Orthorhombic FeMo5Co from first principles

This crystal was modelled from Fe6Co (I4/mmm) by replacing 83.3% of the Fe by Mo in an ordered pattern.

Structure relaxed by r2SCAN in a DFT program. Relaxed separately: PBEsol and the machine-learned potential MACE-MPA-0.

Computing times, on virtual CPUs of a shared AMD EPYC server
Method | k-points | One run
r2SCAN | 9×9×9 | 4.7 min on 12 CPUs
PBEsol | 9×9×9 | 6.6 min on 6 CPUs
MACE-MPA-0 | n/a | under 1 s on 1 CPU
One run is the wall time to compute the 14-atom cell from scratch, at fixed geometry with those k-points, plus any analysis of its bands, orbitals and charges, which differs between methods.

A machine-learned potential finds that this structure, once disturbed, distorts and gains at least 12 meV per atom. r2SCAN tends to overstate a metal's moments. The density of states is a broadened average over interpolated bands, and can be 20% or more from the value at the Fermi level itself. Bulk FeMo5Co was computed with parallel spins. At its relaxed geometry under PBEsol, the lower of two antiparallel starts ends within 15 meV per magnetic atom, so the true order is left open. That test may not hold for r2SCAN, which finds much larger moments.

Orthorhombic, Amm2 (No. 38), with a = 4.398 Å, b = 4.397 Å, c = 21.139 Å
Mo 2a (0, 0, 0.8586), 2b (1/2, 0, 0.6398), 2a (0, 0, 0.1399), 2b (1/2, 0, 0.2151), 2b (1/2, 0, 0.7871), 2a (0, 0, 0.2871), 2a (0, 0, 0.5693), 2b (1/2, 0, 0.0689), 2b (1/2, 0, 0.9315), 2a (0, 0, 0.4319)
Fe 2b (1/2, 0, 0.3596), 2a (0, 0, 0.7136)
Co 2a (0, 0, 0.9993), 2b (1/2, 0, 0.4984)

Method | Formation energy (eV/atom) | Spin moment per atom (μB) | Volume per atom (Å³) | Density of states within 0.4 eV of E_F (states/eV per atom)
r2SCAN | 0.170 | 0.74 | 14.60 | 0.74
PBEsol | 0.182 | 0.57 | 14.11 | 1.10
MACE-MPA-0 | 0.177 | n/a | 14.52 | n/a

It has no band gap in r2SCAN, and the states at the Fermi level are mainly Mo d.

In r2SCAN it is unstable against its elements.